Computed properties of CdHgSTe (P4/mmm)

This crystal was derived from PbSnSTe (Pmm2; itself made from PbS by substitution) by replacing Sn by Hg, then replacing Pb by Cd.

VASP relaxed the cell in PBEsol, with PBE PAW potentials (S, Cd, Te, Hg), a 500 eV cutoff, Gaussian smearing of 0.1 eV. A copy was also relaxed with r2SCAN+SOC (our DFT code) and the machine-learned potential PET-MAD-S 1.6.

Computing times, on virtual CPUs of a shared Intel Xeon (Granite Rapids) server
Method | k-points | One run
PBEsol (VASP) | 9×6×9 | not given
r2SCAN+SOC (our DFT code) | 9×6×9 | 2.4 min on 2 CPUs
PET-MAD-S 1.6 | n/a | under 1 s on 1 CPU
One run is the wall time to compute the 4-atom cell from scratch, at fixed geometry with those k-points, plus any analysis of its bands, orbitals and charges, which differs between methods.

A machine-learned potential finds that this structure, once disturbed, distorts and gains at least 117 meV per atom. The density of states is a broadened average over interpolated bands, and can be 20% or more from the value at the Fermi level itself. The formation energy's elemental references include the S8 molecule.

Property | Method and value
Formation energy (eV/atom) | PBEsol gives −0.171, r2SCAN+SOC gives −0.272, PET-MAD-S 1.6 gives −0.272
Volume per atom (Å³) | PBEsol gives 23.87, r2SCAN+SOC gives 24.54, PET-MAD-S 1.6 gives 24.74
Bulk modulus (GPa) | PBEsol gives 67, PET-MAD-S 1.6 gives 62
Density of states at E_F (states/eV per atom) | PBEsol gives 0.30, r2SCAN+SOC gives 0.21
Shear modulus (GPa) | PBEsol gives 25, PET-MAD-S 1.6 gives 28
Highest phonon at Γ (cm⁻¹) | PBEsol gives 166, PET-MAD-S 1.6 gives 164

It has no band gap in PBEsol, and the states at the Fermi level are mainly Te p and S p.

At 0 K, PBEsol finds it unstable, with imaginary vibration at the zone centre (down to 42i cm⁻¹).

The crystal is tetragonal (P4/mmm). Its primitive cell in extended XYZ format, in Å:
4
Lattice="4.0462 0 0 0 5.8326 0 0 0 4.0462" pbc="T T T"
S 0 2.916 1.012
Hg 0 0 1.012
Te 2.023 0 3.035
Cd 2.023 2.916 3.035